Relaxed structures: Hf2TaC3

In Hf2TaC3, every Ta atom was replaced by Ti, V, Zr or W. Each began in the structure of Hf2TaC3, and the atoms and the lattice relaxed within its symmetry.

Hf2WC3 (I4/mmm), unstable to distortion according to a learned potential, relaxed in PBEsol (Quantum ESPRESSO):
{"group": "I4/mmm", "cell": {"a": 3.193, "c": 13.478}, "sites": [["C", "2a", 0, 0, 0], ["C", "4e", 0, 0, 0.3378], ["Hf", "4e", 0, 0, 0.1657], ["W", "2b", 0, 0, 0.5]]}

Hf2ZrC3 (I4/mmm), held on the lattice of Hf2TaC3, relaxed in PBEsol (Quantum ESPRESSO):
{"group": "I4/mmm", "cell": {"a": 3.218, "c": 13.624}, "sites": [["C", "2a", 0, 0, 0], ["C", "4e", 0, 0, 0.3326], ["Hf", "4e", 0, 0, 0.167], ["Zr", "2b", 0, 0, 0.5]]}
